Relaxed structures: SrCa3Zn8

One point defect at a time was put into SrCa3Zn8: Zn vacancy (site 2 of 4); N interstitial. The perfect cell has 36 atoms. Its lattice was held, and the atoms relaxed.

SrCa3Zn8 (Cm), relaxed in r2SCAN:
{"group": "Cm", "cell": {"a": 9.656, "b": 5.575, "c": 9.589, "beta": 109.61}, "sites": [["Ca", "2a", 0.1238, 0.5, 0.8716], ["Ca", "2a", 0.1255, 0, 0.3768], ["Ca", "2a", 0.4993, 0, 0.4979], ["Sr", "2a", 0.0001, 0, 0.0001], ["Zn", "2a", 0.0624, 0, 0.6824], ["Zn", "2a", 0.0628, 0.5, 0.1913], ["Zn", "2a", 0.3115, 0, 0.934], ["Zn", "2a", 0.3128, 0.5, 0.4381], ["Zn", "4b", 0.3099, 0.248, 0.6824], ["Zn", "4b", 0.3143, 0.2485, 0.1916]]}

SrCa3Zn8 (Cm), relaxed in PBEsol:
{"group": "Cm", "cell": {"a": 9.56, "b": 5.519, "c": 9.513, "beta": 109.57}, "sites": [["Ca", "2a", 0.1238, 0.5, 0.8717], ["Ca", "2a", 0.1255, 0, 0.3766], ["Ca", "2a", 0.4993, 0, 0.4979], ["Sr", "2a", 0.0002, 0, 0.0001], ["Zn", "2a", 0.0622, 0, 0.6826], ["Zn", "2a", 0.0628, 0.5, 0.1911], ["Zn", "2a", 0.3116, 0, 0.9344], ["Zn", "2a", 0.3127, 0.5, 0.4379], ["Zn", "4b", 0.3101, 0.2483, 0.6827], ["Zn", "4b", 0.3142, 0.2487, 0.1912]]}

A neutral Zn vacancy (site 2 of 4) in SrCa3Zn8 (Cm), 36-atom cell, relaxed in r2SCAN:
35
Lattice="-2.7875 -1.6094 -9.0327 -8.3624 4.8281 0 0 9.6561 0" pbc="T T T"
Sr -5.575 3.21 -9.017
Sr -8.37 8.051 -9.017
Zn -8.357 4.831 -8.44
Zn -2.784 4.816 -8.443
Zn -5.583 9.665 -8.443
Ca -2.788 1.616 -7.88
Ca -8.357 11.262 -7.88
Ca -5.582 6.433 -7.844
Zn -5.568 1.581 -6.153
Zn -9.753 4.025 -6.236
Zn -2.78 6.442 -6.227
Zn -9.777 8.872 -6.153
Zn -4.174 8.856 -6.227
Zn -6.983 4.02 -6.137
Zn -4.163 4.05 -6.148
Zn -8.373 6.426 -6.137
Zn -6.937 8.853 -6.148
Ca -2.79 1.609 -4.506
Ca -5.568 6.441 -4.493
Ca -8.364 11.263 -4.506
Zn -5.573 3.212 -3.955
Zn -8.367 8.051 -3.955
Ca -8.371 4.823 -3.407
Ca -2.785 4.829 -3.394
Ca -5.573 9.658 -3.394
Zn -5.563 4.838 -1.755
Zn -6.954 7.248 -1.755
Zn -4.178 2.406 -1.738
Zn -1.415 2.396 -1.746
Zn -1.404 7.239 -1.673
Zn -4.166 7.251 -1.661
Zn -2.795 9.649 -1.673
Zn -8.368 9.663 -1.738
Zn -6.995 12.061 -1.746
Sr -8.353 4.834 -0.028

A neutral Zn vacancy (site 2 of 4) in SrCa3Zn8 (Cm), 36-atom cell, relaxed in PBEsol:
35
Lattice="-2.7597 -1.5933 -8.9633 -8.279 4.7799 0 0 9.5597 0" pbc="T T T"
Sr -5.519 3.18 -8.949
Sr -8.285 7.97 -8.949
Zn -8.275 4.782 -8.378
Zn -2.754 4.766 -8.379
Zn -5.528 9.571 -8.379
Ca -2.76 1.599 -7.821
Ca -5.526 6.369 -7.788
Ca -8.274 11.15 -7.821
Zn -9.667 3.979 -6.176
Zn -2.754 6.382 -6.172
Zn -4.129 8.764 -6.172
Zn -5.514 1.573 -6.108
Zn -6.915 3.982 -6.098
Zn -4.123 4.006 -6.105
Zn -8.288 6.36 -6.098
Zn -9.674 8.777 -6.108
Zn -6.871 8.766 -6.105
Ca -2.762 1.594 -4.472
Ca -5.514 6.376 -4.46
Ca -8.279 11.151 -4.472
Zn -5.518 3.182 -3.923
Zn -8.282 7.97 -3.923
Ca -8.286 4.776 -3.377
Ca -2.757 4.782 -3.367
Ca -5.517 9.561 -3.367
Zn -4.133 2.382 -1.722
Zn -1.397 2.376 -1.729
Zn -5.51 4.789 -1.734
Zn -6.887 7.174 -1.734
Zn -4.122 7.18 -1.658
Zn -1.394 7.172 -1.667
Zn -2.765 9.546 -1.667
Zn -8.282 9.569 -1.722
Zn -6.92 11.942 -1.729
Sr -8.271 4.785 -0.023

A neutral N interstitial in SrCa3Zn8 (Cm), 36-atom cell, relaxed in r2SCAN:
37
Lattice="-2.7875 -1.6094 -9.0327 -8.3624 4.8281 0 0 9.6561 0" pbc="T T T"
Zn -8.585 4.665 -8.477
Zn -2.582 4.672 -8.313
Zn -5.577 9.862 -8.31
Ca -2.78 1.575 -7.892
Ca -8.361 11.236 -7.891
Ca -5.593 6.39 -7.505
Zn -9.894 3.909 -6.222
Zn -7.11 4.012 -6.166
Zn -2.728 6.242 -6.181
Zn -8.412 6.27 -6.165
Zn -4.291 8.948 -6.18
Zn -5.587 1.816 -6.119
Zn -4.083 3.996 -6.138
Zn -9.554 8.687 -6.12
Zn -6.913 8.897 -6.138
Ca -2.79 1.554 -4.499
Ca -8.382 11.241 -4.498
Ca -5.558 6.413 -4.373
Zn -2.843 7.981 -4.097
Zn -5.561 3.217 -3.877
Zn -8.327 8.009 -3.877
Ca -2.768 4.729 -3.435
Ca -8.319 4.819 -3.431
Ca -5.623 9.673 -3.435
Zn -1.398 7.188 -1.954
Zn -2.807 9.634 -1.956
Zn -4.178 7.21 -1.873
Zn -4.09 2.378 -1.657
Zn -1.423 2.389 -1.69
Zn -5.592 4.776 -1.679
Zn -6.988 7.201 -1.678
Zn -8.318 9.702 -1.655
Zn -6.979 12.004 -1.688
N -2.728 8.053 -0.675
Sr -2.77 5.049 -0.028
Sr -5.338 9.508 -0.028
Sr -0.293 9.455 -0.031

A neutral N interstitial in SrCa3Zn8 (Cm), 36-atom cell, relaxed in PBEsol:
37
Lattice="-2.7597 -1.5933 -8.9633 -8.279 4.7799 0 0 9.5597 0" pbc="T T T"
Zn -8.473 4.635 -8.382
Zn -2.572 4.635 -8.28
Zn -5.522 9.744 -8.282
Ca -2.756 1.558 -7.828
Ca -8.278 11.124 -7.829
Ca -5.542 6.328 -7.449
Zn -9.771 3.885 -6.168
Zn -5.531 1.74 -6.091
Zn -4.062 3.949 -6.087
Zn -7.006 3.96 -6.101
Zn -8.324 6.241 -6.102
Zn -2.712 6.211 -6.127
Zn -9.508 8.629 -6.09
Zn -6.86 8.798 -6.088
Zn -4.227 8.835 -6.127
Ca -2.762 1.542 -4.465
Ca -8.295 11.125 -4.466
Ca -5.504 6.348 -4.34
Zn -2.801 7.909 -4.038
Zn -5.511 3.181 -3.865
Zn -8.251 7.925 -3.865
Ca -2.742 4.688 -3.407
Ca -8.245 4.766 -3.403
Ca -5.56 9.57 -3.407
Zn -1.35 7.102 -1.924
Zn -2.775 9.565 -1.921
Zn -4.139 7.136 -1.847
Zn -4.087 2.368 -1.657
Zn -1.409 2.362 -1.677
Zn -5.537 4.744 -1.662
Zn -6.912 7.123 -1.662
Zn -8.242 9.566 -1.658
Zn -6.907 11.889 -1.678
N -2.684 7.972 -0.67
Sr -2.743 4.988 -0.028
Sr -5.305 9.421 -0.028
Sr -0.272 9.368 -0.031
